Relaxed structures: SnGeTe2

In SnGeTe2, every Ge atom was replaced by Zn, Cd or Pb. Each began in the structure of SnGeTe2, and the atoms and the lattice relaxed within its symmetry.

SnCdTe2 (C2/m), held on the lattice of SnGeTe2, relaxed in PBEsol:
{"group": "C2/m", "cell": {"a": 7.519, "b": 4.3, "c": 7.477, "beta": 109.35}, "sites": [["Cd", "2a", 0, 0, 0], ["Sn", "2d", 0, 0.5, 0.5], ["Te", "4i", 0.2456, 0.5, 0.2372]]}
